Relaxed structures: LaYTa2O8

In LaYTa2O8, every La atom was replaced by Sc or Lu. Each began in the structure of LaYTa2O8, and the atoms and the lattice relaxed within its symmetry.

YLuTa2O8 (P2), relaxed in LDA (VASP):
{"group": "P2", "cell": {"a": 5.032, "b": 5.303, "c": 5.205, "beta": 96.34}, "sites": [["Lu", "1b", 0, 0.2355, 0.5], ["O", "2e", 0.2484, 0.0748, 0.8384], ["O", "2e", 0.2488, 0.9306, 0.3464], ["O", "2e", 0.2622, 0.4403, 0.2398], ["O", "2e", 0.2633, 0.555, 0.736], ["Ta", "1c", 0.5, 0.299, 0], ["Ta", "1d", 0.5, 0.7003, 0.5], ["Y", "1a", 0, 0.7637, 0]]}
